Relaxed structures: NbW2Mo2S10

One point defect at a time was put into a sheet of NbW2Mo2S10: S vacancy (next to 2 Mo and 1 W); S vacancy (next to 2 Mo and 1 Nb). The perfect cell has 30 atoms. Its lattice was held, and the atoms relaxed.

A sheet of NbW2Mo2S10, relaxed in PBEsol:
30
Lattice="1.5921 13.805 0 -6.3683 0 0 0 0 16.1704" pbc="T T F"
S -4.776 0.992 6.517
S -1.592 0.992 6.517
S -3.184 3.715 6.528
S 0 3.715 6.528
S -4.776 6.429 6.521
S -1.592 6.429 6.521
S -3.184 9.158 6.533
S 0 9.158 6.533
S -4.776 11.915 6.543
S -1.592 11.915 6.543
Nb -3.184 0.035 8.08
Nb 0 0.035 8.08
Mo -4.776 2.814 8.08
Mo -1.592 2.814 8.08
W -3.184 5.524 8.08
W 0 5.524 8.08
W -4.776 8.251 8.08
W -1.592 8.251 8.08
Mo -3.184 10.992 8.08
Mo 0 10.992 8.08
S -4.776 0.992 9.644
S -1.592 0.992 9.644
S -3.184 3.715 9.632
S 0 3.715 9.632
S -4.776 6.429 9.639
S -1.592 6.429 9.639
S -3.184 9.158 9.628
S 0 9.158 9.628
S -4.776 11.915 9.617
S -1.592 11.915 9.617

A neutral S vacancy (next to 2 Mo and 1 W) in a sheet of NbW2Mo2S10, 30-atom cell, relaxed in PBEsol:
29
Lattice="1.5921 13.805 0 -6.3683 0 0 0 0 16.1704" pbc="T T F"
S 0 3.684 6.44
S -4.763 1.001 6.534
S -1.605 1.001 6.533
S -3.184 3.656 6.479
S -4.794 6.442 6.47
S -1.575 6.443 6.472
S -3.184 9.177 6.571
S -0.002 9.181 6.571
S -4.775 11.92 6.602
S -1.593 11.947 6.606
Mo -4.823 2.852 8.039
Mo -1.544 2.852 8.038
W -3.185 5.483 8.01
W 0 5.465 7.976
Nb 0 0.079 8.11
W -4.78 8.228 8.092
W -1.589 8.23 8.093
Mo -3.191 11.002 8.14
Mo 0.007 11.006 8.139
Nb -3.183 0.034 8.156
S -3.184 3.716 9.57
S -4.804 6.319 9.577
S -1.565 6.321 9.577
S -4.817 1.1 9.653
S -1.549 1.101 9.654
S -3.185 9.115 9.651
S 0 9.128 9.651
S -4.775 11.934 9.668
S -1.593 11.933 9.683

A neutral S vacancy (next to 2 Mo and 1 Nb) in a sheet of NbW2Mo2S10, 30-atom cell, relaxed in PBEsol:
29
Lattice="1.5921 13.805 0 -6.3683 0 0 0 0 16.1704" pbc="T T F"
S -4.781 1.03 6.462
S -1.588 1.032 6.463
S -3.184 3.746 6.548
S -3.165 9.143 6.541
S -0.019 9.143 6.541
S -1.592 11.85 6.475
S -0.001 3.735 6.558
S -4.777 6.437 6.568
S -1.591 6.441 6.57
S -4.776 11.906 6.629
Nb -0.001 0.068 7.979
Mo -3.163 10.975 8.039
Mo -0.021 10.976 8.039
Nb -1.592 13.781 7.995
Mo -4.765 2.811 8.085
Mo -1.604 2.811 8.086
W -3.182 5.533 8.124
W -0.002 5.531 8.124
W -4.776 8.282 8.103
W -1.592 8.258 8.134
S -4.778 0.923 9.588
S -1.591 0.924 9.589
S 0.001 3.689 9.646
S -3.207 9.219 9.646
S 0.023 9.22 9.646
S -1.592 11.906 9.575
S -3.186 3.695 9.653
S -1.591 6.434 9.689
S -4.777 6.454 9.674
